Relaxed structures: In2AsSb

In In2AsSb, one As atom in 8 was replaced by P or S. All runs used one cell of 32 atoms, in which the atoms and the lattice relaxed.

In2AsSb (I-42d), relaxed in OFR2 (VASP):
{"group": "I-42d", "cell": {"a": 6.314, "c": 12.51}, "sites": [["As", "4b", 0, 0, 0.5], ["In", "8d", 0.2278, 0.25, 0.625], ["Sb", "4a", 0, 0, 0]]}

In2AsSb (I-42d), relaxed in optB88-vdW (CP2K):
{"group": "I-42d", "cell": {"a": 6.461, "c": 12.796}, "sites": [["As", "4b", 0, 0, 0.5], ["In", "8d", 0.228, 0.25, 0.625], ["Sb", "4a", 0, 0, 0]]}

P substituting for As in In2AsSb (I-42d), 1 in 8, relaxed in r2SCAN (our DFT code):
{"group": "I-4", "cell": {"a": 8.953, "c": 25.141}, "sites": [["As", "2a", 0, 0, 0], ["As", "2b", 0, 0, 0.5], ["As", "2c", 0, 0.5, 0.25], ["As", "8g", 0.2481, 0.7484, 0.8743], ["In", "8g", 0.0105, 0.7335, 0.8108], ["In", "8g", 0.0113, 0.2395, 0.5622], ["In", "8g", 0.0115, 0.7392, 0.3126], ["In", "8g", 0.0118, 0.2372, 0.0634], ["P", "2d", 0, 0.5, 0.75], ["Sb", "4e", 0, 0, 0.2498], ["Sb", "4f", 0, 0.5, 0.0012], ["Sb", "8g", 0.2489, 0.2509, 0.8746]]}

P substituting for As in In2AsSb (I-42d), 1 in 8, relaxed in PBEsol (our DFT code):
{"group": "I-4", "cell": {"a": 8.923, "c": 24.969}, "sites": [["As", "2a", 0, 0, 0], ["As", "2b", 0, 0, 0.5], ["As", "2c", 0, 0.5, 0.25], ["As", "8g", 0.248, 0.7483, 0.8743], ["In", "8g", 0.0104, 0.7332, 0.8108], ["In", "8g", 0.0112, 0.2396, 0.5622], ["In", "8g", 0.0115, 0.7392, 0.3126], ["In", "8g", 0.0119, 0.2371, 0.0634], ["P", "2d", 0, 0.5, 0.75], ["Sb", "4e", 0, 0, 0.2498], ["Sb", "4f", 0, 0.5, 0.0013], ["Sb", "8g", 0.2489, 0.2509, 0.8746]]}

P substituting for As in In2AsSb (I-42d), 1 in 8, relaxed in OFR2 (VASP):
{"group": "I-4", "cell": {"a": 8.913, "c": 24.968}, "sites": [["As", "2a", 0, 0, 0], ["As", "2b", 0, 0, 0.5], ["As", "2c", 0, 0.5, 0.25], ["As", "8g", 0.2482, 0.7485, 0.8744], ["In", "8g", 0.0105, 0.7338, 0.8109], ["In", "8g", 0.0111, 0.2397, 0.5622], ["In", "8g", 0.0113, 0.7393, 0.3126], ["In", "8g", 0.0116, 0.2374, 0.0634], ["P", "2d", 0, 0.5, 0.75], ["Sb", "4e", 0, 0, 0.2498], ["Sb", "4f", 0, 0.5, 0.0012], ["Sb", "8g", 0.2489, 0.251, 0.8746]]}

P substituting for As in In2AsSb (I-42d), 1 in 8, relaxed in optB88-vdW (CP2K):
{"group": "I-4", "cell": {"a": 9.115, "c": 25.525}, "sites": [["As", "2a", 0, 0, 0], ["As", "2b", 0, 0, 0.5], ["As", "2c", 0, 0.5, 0.25], ["As", "8g", 0.2477, 0.7479, 0.8742], ["In", "8g", 0.0097, 0.7333, 0.8106], ["In", "8g", 0.0109, 0.2401, 0.5621], ["In", "8g", 0.0111, 0.7395, 0.3126], ["In", "8g", 0.0121, 0.2371, 0.0635], ["P", "2d", 0, 0.5, 0.75], ["Sb", "4e", 0, 0, 0.2499], ["Sb", "4f", 0, 0.5, 0.0014], ["Sb", "8g", 0.2488, 0.2509, 0.8746]]}

S substituting for As in In2AsSb (I-42d), 1 in 8, relaxed in r2SCAN (our DFT code):
{"group": "I-4", "cell": {"a": 8.988, "c": 25.234}, "sites": [["As", "2a", 0, 0, 0], ["As", "2b", 0, 0, 0.5], ["As", "2c", 0, 0.5, 0.25], ["As", "8g", 0.2479, 0.2513, 0.6255], ["In", "8g", 0.0098, 0.7412, 0.8125], ["In", "8g", 0.0114, 0.737, 0.313], ["In", "8g", 0.0118, 0.2365, 0.0634], ["In", "8g", 0.012, 0.2402, 0.5615], ["S", "2d", 0, 0.5, 0.75], ["Sb", "4e", 0, 0, 0.2517], ["Sb", "4f", 0, 0.5, 0.0016], ["Sb", "8g", 0.2479, 0.75, 0.6249]]}

S substituting for As in In2AsSb (I-42d), 1 in 8, relaxed in PBEsol (our DFT code):
{"group": "I-4", "cell": {"a": 8.953, "c": 25.05}, "sites": [["As", "2a", 0, 0, 0], ["As", "2b", 0, 0, 0.5], ["As", "2c", 0, 0.5, 0.25], ["As", "8g", 0.2472, 0.2516, 0.6255], ["In", "8g", 0.0091, 0.7408, 0.8124], ["In", "8g", 0.0115, 0.7371, 0.313], ["In", "8g", 0.0121, 0.2407, 0.5612], ["In", "8g", 0.0121, 0.2358, 0.0637], ["S", "2d", 0, 0.5, 0.75], ["Sb", "4e", 0, 0, 0.2517], ["Sb", "4f", 0, 0.5, 0.0022], ["Sb", "8g", 0.2475, 0.7504, 0.6248]]}

S substituting for As in In2AsSb (I-42d), 1 in 8, relaxed in OFR2 (VASP):
{"group": "I-4", "cell": {"a": 8.937, "c": 25.057}, "sites": [["As", "2a", 0, 0, 0], ["As", "2b", 0, 0, 0.5], ["As", "2c", 0, 0.5, 0.25], ["As", "8g", 0.2476, 0.2512, 0.6254], ["In", "8g", 0.0098, 0.741, 0.8124], ["In", "8g", 0.0112, 0.7374, 0.313], ["In", "8g", 0.0116, 0.2365, 0.0635], ["In", "8g", 0.0117, 0.2404, 0.5614], ["S", "2d", 0, 0.5, 0.75], ["Sb", "4e", 0, 0, 0.2516], ["Sb", "4f", 0, 0.5, 0.0018], ["Sb", "8g", 0.2477, 0.7499, 0.6249]]}

S substituting for As in In2AsSb (I-42d), 1 in 8, relaxed in optB88-vdW (CP2K):
{"group": "I-4", "cell": {"a": 9.142, "c": 25.627}, "sites": [["As", "2a", 0, 0, 0], ["As", "2b", 0, 0, 0.5], ["As", "2c", 0, 0.5, 0.25], ["As", "8g", 0.2469, 0.2521, 0.6256], ["In", "8g", 0.0082, 0.7409, 0.8123], ["In", "8g", 0.0115, 0.7372, 0.313], ["In", "8g", 0.0118, 0.2411, 0.5611], ["In", "8g", 0.0124, 0.2358, 0.0637], ["S", "2d", 0, 0.5, 0.75], ["Sb", "4e", 0, 0, 0.2519], ["Sb", "4f", 0, 0.5, 0.0023], ["Sb", "8g", 0.2477, 0.7506, 0.6246]]}
